Relaxed structures: YCu2Ga2

Films of YCu2Ga2 with (100) faces were cut to different thicknesses. Each has the bulk's composition, and bare surfaces. The in-plane lattice was held at the bulk's, and all atoms relaxed.

YCu2Ga2 (P4/nmm), relaxed in PBEsol (GPAW):
{"group": "P4/nmm", "origin": 2, "cell": {"a": 4.052, "c": 10.126}, "sites": [["Cu", "2a", 0.25, 0.75, 0], ["Cu", "2c", 0.25, 0.25, 0.3644], ["Ga", "2b", 0.25, 0.75, 0.5], ["Ga", "2c", 0.25, 0.25, 0.1318], ["Y", "2c", 0.25, 0.25, 0.7519]]}

YCu2Ga2 (P4/nmm), relaxed in LDA (our DFT code):
{"group": "P4/nmm", "origin": 2, "cell": {"a": 3.999, "c": 9.935}, "sites": [["Cu", "2a", 0.25, 0.75, 0], ["Cu", "2c", 0.25, 0.25, 0.3651], ["Ga", "2b", 0.25, 0.75, 0.5], ["Ga", "2c", 0.25, 0.25, 0.1312], ["Y", "2c", 0.25, 0.25, 0.7521]]}

YCu2Ga2 (P4/nmm), relaxed in r2SCAN+SOC (our DFT code):
{"group": "P4/nmm", "origin": 2, "cell": {"a": 4.075, "c": 10.103}, "sites": [["Cu", "2a", 0.25, 0.75, 0], ["Cu", "2c", 0.25, 0.25, 0.3653], ["Ga", "2b", 0.25, 0.75, 0.5], ["Ga", "2c", 0.25, 0.25, 0.1307], ["Y", "2c", 0.25, 0.25, 0.7522]]}

The (100) surface of YCu2Ga2 (P4/nmm), 4.0 Å film, relaxed in r2SCAN (our DFT code):
10
Lattice="4.0758 0 0 0 10.1036 0 0 0 15.0203" pbc="T T F"
Ga 0 4.864 6.302
Ga 2.038 8.689 6.331
Cu 2.038 6.223 6.378
Cu 0 9.919 6.837
Y 2.038 2.708 6.898
Y 0 7.395 8.122
Cu 2.038 0.185 8.183
Cu 0 3.88 8.643
Ga 0 1.414 8.689
Ga 2.038 5.24 8.719

The (100) surface of YCu2Ga2 (P4/nmm), 4.0 Å film, relaxed in PBEsol (GPAW):
10
Lattice="4.0537 0 0 0 10.1208 0 0 0 15.0203" pbc="T T F"
Ga 0 4.841 6.313
Ga 2.027 8.705 6.274
Cu 2.027 6.237 6.363
Cu 0 9.984 6.81
Y 2.027 2.672 6.966
Y 0 7.448 8.055
Cu 2.027 0.137 8.21
Ga 0 1.416 8.746
Cu 0 3.884 8.658
Ga 2.027 5.28 8.708

The (100) surface of YCu2Ga2 (P4/nmm), 4.0 Å film, relaxed in LDA (our DFT code):
10
Lattice="4.0005 0 0 0 9.9283 0 0 0 15.0203" pbc="T T F"
Ga 0 4.774 6.317
Ga 2 8.538 6.322
Cu 2 6.119 6.412
Cu 0 9.778 6.831
Y 2 2.628 6.925
Y 0 7.301 8.095
Cu 2 0.15 8.189
Cu 0 3.809 8.609
Ga 0 1.391 8.699
Ga 2 5.154 8.703

The (100) surface of YCu2Ga2 (P4/nmm), 4.0 Å film, relaxed in r2SCAN+SOC (our DFT code):
10
Lattice="4.0755 0 0 0 10.1033 0 0 0 15.0203" pbc="T T F"
Ga 0 4.864 6.3
Ga 2.038 8.688 6.332
Cu 2.038 6.223 6.379
Cu 0 9.918 6.838
Y 2.038 2.709 6.897
Y 0 7.394 8.123
Cu 2.038 0.186 8.182
Cu 0 3.881 8.641
Ga 0 1.415 8.688
Ga 2.038 5.239 8.721

The (100) surface of YCu2Ga2 (P4/nmm), 6.1 Å film, relaxed in r2SCAN (our DFT code):
15
Lattice="4.0758 0 0 0 10.1036 0 0 0 17.0406" pbc="T T F"
Ga 0 4.979 6.286
Cu 2.038 6.31 6.423
Y 2.038 2.62 6.631
Ga 2.038 8.728 6.566
Cu 0 10.002 6.888
Cu 2.038 0.118 8.52
Ga 0 1.572 8.52
Cu 0 3.883 8.52
Ga 2.038 5.092 8.52
Y 0 7.435 8.52
Cu 0 10.002 10.152
Y 2.038 2.62 10.409
Ga 2.038 8.728 10.475
Cu 2.038 6.31 10.617
Ga 0 4.979 10.755

The (100) surface of YCu2Ga2 (P4/nmm), 6.1 Å film, relaxed in PBEsol (GPAW):
15
Lattice="4.0537 0 0 0 10.1208 0 0 0 17.0406" pbc="T T F"
Ga 0 4.978 6.286
Cu 2.027 6.325 6.419
Ga 2.027 8.728 6.563
Y 2.027 2.623 6.661
Cu 0 10.029 6.863
Cu 2.027 0.115 8.52
Ga 0 1.571 8.52
Cu 0 3.883 8.52
Ga 2.027 5.119 8.52
Y 0 7.463 8.52
Cu 0 10.029 10.177
Y 2.027 2.623 10.38
Ga 2.027 8.728 10.478
Cu 2.027 6.325 10.622
Ga 0 4.978 10.754

The (100) surface of YCu2Ga2 (P4/nmm), 6.1 Å film, relaxed in LDA (our DFT code):
15
Lattice="4.0005 0 0 0 9.9283 0 0 0 17.0406" pbc="T T F"
Ga 0 4.891 6.314
Cu 2 6.198 6.458
Ga 2 8.567 6.598
Y 2 2.572 6.66
Cu 0 9.827 6.917
Cu 2 0.122 8.52
Ga 0 1.552 8.52
Cu 0 3.823 8.52
Ga 2 5.012 8.52
Y 0 7.309 8.52
Cu 0 9.827 10.123
Y 2 2.572 10.381
Ga 2 8.567 10.443
Cu 2 6.198 10.583
Ga 0 4.891 10.727

The (100) surface of YCu2Ga2 (P4/nmm), 6.1 Å film, relaxed in r2SCAN+SOC (our DFT code):
15
Lattice="4.0755 0 0 0 10.1033 0 0 0 17.0406" pbc="T T F"
Ga 0 4.979 6.286
Cu 2.038 6.309 6.423
Y 2.038 2.62 6.631
Ga 2.038 8.728 6.566
Cu 0 10.001 6.89
Cu 2.038 0.118 8.52
Ga 0 1.572 8.52
Cu 0 3.884 8.52
Ga 2.038 5.092 8.52
Y 0 7.434 8.52
Cu 0 10.001 10.151
Y 2.038 2.62 10.409
Ga 2.038 8.728 10.474
Cu 2.038 6.309 10.618
Ga 0 4.979 10.755

The (100) surface of YCu2Ga2 (P4/nmm), 8.1 Å film, relaxed in r2SCAN (our DFT code):
20
Lattice="4.0758 0 0 0 10.1036 0 0 0 19.0609" pbc="T T F"
Ga 0 4.853 6.278
Cu 2.038 6.318 6.317
Ga 2.038 8.796 6.477
Y 2.038 2.55 6.705
Cu 0 10.063 6.865
Y 0 7.431 8.35
Ga 2.038 5.071 8.41
Cu 2.038 0.085 8.512
Cu 0 3.806 8.57
Ga 0 1.469 8.726
Ga 2.038 8.634 10.335
Cu 2.038 6.298 10.491
Cu 0 10.019 10.549
Y 2.038 2.673 10.711
Ga 0 5.033 10.651
Cu 2.038 0.04 12.196
Y 0 7.553 12.356
Ga 0 1.307 12.584
Cu 0 3.785 12.744
Ga 2.038 5.251 12.783

The (100) surface of YCu2Ga2 (P4/nmm), 8.1 Å film, relaxed in PBEsol (GPAW):
20
Lattice="4.0537 0 0 0 10.1208 0 0 0 19.0609" pbc="T T F"
Ga 0 4.85 6.263
Cu 2.027 6.319 6.326
Ga 2.027 8.779 6.5
Y 2.027 2.552 6.746
Cu 0 10.084 6.885
Ga 2.027 5.088 8.432
Y 0 7.44 8.355
Cu 2.027 0.1 8.507
Cu 0 3.806 8.549
Ga 0 1.482 8.756
Ga 2.027 8.639 10.305
Cu 2.027 6.315 10.512
Ga 0 5.033 10.629
Cu 0 10.021 10.554
Y 2.027 2.681 10.706
Cu 2.027 0.037 12.176
Y 0 7.569 12.315
Ga 0 1.342 12.561
Cu 0 3.802 12.735
Ga 2.027 5.271 12.798

The (100) surface of YCu2Ga2 (P4/nmm), 8.1 Å film, relaxed in LDA (our DFT code):
20
Lattice="4.0005 0 0 0 9.9283 0 0 0 19.0609" pbc="T T F"
Ga 0 4.776 6.317
Cu 2 6.194 6.393
Ga 2 8.619 6.535
Y 2 2.497 6.757
Cu 0 9.885 6.914
Y 0 7.31 8.375
Cu 2 0.087 8.523
Ga 2 4.983 8.46
Cu 0 3.731 8.556
Ga 0 1.442 8.747
Ga 2 8.487 10.314
Cu 2 6.197 10.505
Cu 0 9.841 10.538
Ga 0 4.945 10.601
Y 2 2.618 10.686
Cu 2 0.043 12.146
Y 0 7.431 12.304
Ga 0 1.31 12.526
Cu 0 3.734 12.668
Ga 2 5.152 12.744

The (100) surface of YCu2Ga2 (P4/nmm), 8.1 Å film, relaxed in r2SCAN+SOC (our DFT code):
20
Lattice="4.0755 0 0 0 10.1033 0 0 0 19.0609" pbc="T T F"
Ga 0 4.852 6.279
Cu 2.038 6.317 6.316
Ga 2.038 8.795 6.476
Y 2.038 2.55 6.705
Cu 0 10.062 6.865
Ga 2.038 5.07 8.409
Y 0 7.429 8.35
Cu 2.038 0.084 8.511
Cu 0 3.806 8.571
Ga 0 1.469 8.725
Ga 2.038 8.634 10.336
Cu 2.038 6.298 10.49
Cu 0 10.019 10.55
Y 2.038 2.674 10.711
Ga 0 5.033 10.652
Cu 2.038 0.041 12.195
Y 0 7.553 12.356
Ga 0 1.308 12.585
Cu 0 3.786 12.745
Ga 2.038 5.251 12.782
